Relaxed structures: Ti3MoN4

In Ti3MoN4, a fraction x of the Ti atoms was replaced by Hf. Every composition used one cell of 16 atoms with 6 of these sites, and the atoms and the lattice relaxed.

Ti3MoN4 (C2/m), relaxed in r2SCAN (VASP):
{"group": "C2/m", "cell": {"a": 5.183, "b": 2.996, "c": 10.099, "beta": 99.86}, "sites": [["Mo", "2a", 0, 0, 0], ["N", "4i", 0.1217, 0.5, 0.8652], ["N", "4i", 0.1252, 0, 0.3757], ["Ti", "2d", 0, 0.5, 0.5], ["Ti", "4i", 0.2482, 0, 0.7454]]}

Ti3MoN4 (C2/m), relaxed in PBEsol (VASP):
{"group": "C2/m", "cell": {"a": 5.145, "b": 2.975, "c": 10.005, "beta": 99.88}, "sites": [["Mo", "2a", 0, 0, 0], ["N", "4i", 0.1222, 0.5, 0.8667], ["N", "4i", 0.1253, 0, 0.3757], ["Ti", "2d", 0, 0.5, 0.5], ["Ti", "4i", 0.2482, 0, 0.7453]]}

Ti3MoN4 (C2/m), relaxed in SOGGA (VASP):
{"group": "C2/m", "cell": {"a": 5.133, "b": 2.968, "c": 9.98, "beta": 99.88}, "sites": [["Mo", "2a", 0, 0, 0], ["N", "4i", 0.1222, 0.5, 0.8668], ["N", "4i", 0.1253, 0, 0.3756], ["Ti", "2d", 0, 0.5, 0.5], ["Ti", "4i", 0.2482, 0, 0.7454]]}

HfTi2MoN4 (P2/m), unstable to distortion according to a learned potential, relaxed in PBEsol (VASP):
{"group": "P2/m", "cell": {"a": 5.261, "b": 3.045, "c": 10.127, "beta": 99.99}, "sites": [["Hf", "2m", 0.251, 0, 0.7501], ["Mo", "1a", 0, 0, 0], ["Mo", "1e", 0.5, 0.5, 0], ["N", "2m", 0.129, 0, 0.3773], ["N", "2m", 0.3663, 0, 0.1312], ["N", "2n", 0.1133, 0.5, 0.8719], ["N", "2n", 0.3768, 0.5, 0.6217], ["Ti", "1f", 0, 0.5, 0.5], ["Ti", "1g", 0.5, 0, 0.5], ["Ti", "2n", 0.254, 0.5, 0.2588]]}

HfTi2MoN4 (P2/m), unstable to distortion according to a learned potential, relaxed in SOGGA (VASP):
{"group": "P2/m", "cell": {"a": 5.248, "b": 3.037, "c": 10.102, "beta": 99.99}, "sites": [["Hf", "2m", 0.251, 0, 0.7501], ["Mo", "1a", 0, 0, 0], ["Mo", "1e", 0.5, 0.5, 0], ["N", "2m", 0.1292, 0, 0.3774], ["N", "2m", 0.366, 0, 0.131], ["N", "2n", 0.1132, 0.5, 0.8721], ["N", "2n", 0.377, 0.5, 0.6216], ["Ti", "1f", 0, 0.5, 0.5], ["Ti", "1g", 0.5, 0, 0.5], ["Ti", "2n", 0.2538, 0.5, 0.2585]]}

Hf3Ti3Mo2N8 (P2/m), unstable to distortion according to a learned potential, relaxed in PBEsol (VASP):
{"group": "P2/m", "cell": {"a": 5.321, "b": 3.075, "c": 10.193, "beta": 100.12}, "sites": [["Hf", "1g", 0.5, 0, 0.5], ["Hf", "2m", 0.2495, 0, 0.7541], ["Mo", "1a", 0, 0, 0], ["Mo", "1e", 0.5, 0.5, 0], ["N", "2m", 0.1234, 0, 0.3727], ["N", "2m", 0.3666, 0, 0.1279], ["N", "2n", 0.1158, 0.5, 0.8752], ["N", "2n", 0.3755, 0.5, 0.6283], ["Ti", "1f", 0, 0.5, 0.5], ["Ti", "2n", 0.2483, 0.5, 0.2495]]}

Hf3Ti3Mo2N8 (P2/m), unstable to distortion according to a learned potential, relaxed in SOGGA (VASP):
{"group": "P2/m", "cell": {"a": 5.309, "b": 3.069, "c": 10.168, "beta": 100.11}, "sites": [["Hf", "1g", 0.5, 0, 0.5], ["Hf", "2m", 0.2498, 0, 0.7544], ["Mo", "1a", 0, 0, 0], ["Mo", "1e", 0.5, 0.5, 0], ["N", "2m", 0.1232, 0, 0.3726], ["N", "2m", 0.3663, 0, 0.1278], ["N", "2n", 0.1156, 0.5, 0.8755], ["N", "2n", 0.3755, 0.5, 0.6284], ["Ti", "1f", 0, 0.5, 0.5], ["Ti", "2n", 0.2481, 0.5, 0.2497]]}

Hf5TiMo2N8 (P2/m), unstable to distortion according to a learned potential, relaxed in PBEsol (VASP):
{"group": "P2/m", "cell": {"a": 5.431, "b": 3.131, "c": 10.27, "beta": 100.17}, "sites": [["Hf", "1f", 0, 0.5, 0.5], ["Hf", "2m", 0.2539, 0, 0.7549], ["Hf", "2n", 0.2518, 0.5, 0.2486], ["Mo", "1a", 0, 0, 0], ["Mo", "1e", 0.5, 0.5, 0], ["N", "2m", 0.1258, 0, 0.3724], ["N", "2m", 0.3734, 0, 0.1235], ["N", "2n", 0.1247, 0.5, 0.8761], ["N", "2n", 0.3771, 0.5, 0.6262], ["Ti", "1g", 0.5, 0, 0.5]]}

Hf5TiMo2N8 (P2/m), unstable to distortion according to a learned potential, relaxed in SOGGA (VASP):
{"group": "P2/m", "cell": {"a": 5.418, "b": 3.123, "c": 10.245, "beta": 100.17}, "sites": [["Hf", "1f", 0, 0.5, 0.5], ["Hf", "2m", 0.2539, 0, 0.7547], ["Hf", "2n", 0.2515, 0.5, 0.2481], ["Mo", "1a", 0, 0, 0], ["Mo", "1e", 0.5, 0.5, 0], ["N", "2m", 0.1262, 0, 0.3724], ["N", "2m", 0.3734, 0, 0.123], ["N", "2n", 0.1251, 0.5, 0.8765], ["N", "2n", 0.3774, 0.5, 0.6261], ["Ti", "1g", 0.5, 0, 0.5]]}

Hf3MoN4 (C2/m), relaxed in r2SCAN (VASP):
{"group": "C2/m", "cell": {"a": 5.518, "b": 3.172, "c": 10.369, "beta": 100.26}, "sites": [["Hf", "2d", 0, 0.5, 0.5], ["Hf", "4i", 0.2472, 0.5, 0.242], ["Mo", "2a", 0, 0, 0], ["N", "4i", 0.123, 0, 0.3689], ["N", "4i", 0.125, 0.5, 0.8752]]}

Hf3MoN4 (C2/m), relaxed in PBEsol (VASP):
{"group": "C2/m", "cell": {"a": 5.476, "b": 3.15, "c": 10.322, "beta": 100.24}, "sites": [["Hf", "2d", 0, 0.5, 0.5], ["Hf", "4i", 0.2475, 0.5, 0.2424], ["Mo", "2a", 0, 0, 0], ["N", "4i", 0.123, 0, 0.3691], ["N", "4i", 0.1262, 0.5, 0.8784]]}

Hf3MoN4 (C2/m), relaxed in SOGGA (VASP):
{"group": "C2/m", "cell": {"a": 5.464, "b": 3.142, "c": 10.299, "beta": 100.25}, "sites": [["Hf", "2d", 0, 0.5, 0.5], ["Hf", "4i", 0.2474, 0.5, 0.2424], ["Mo", "2a", 0, 0, 0], ["N", "4i", 0.1229, 0, 0.3691], ["N", "4i", 0.1263, 0.5, 0.8788]]}
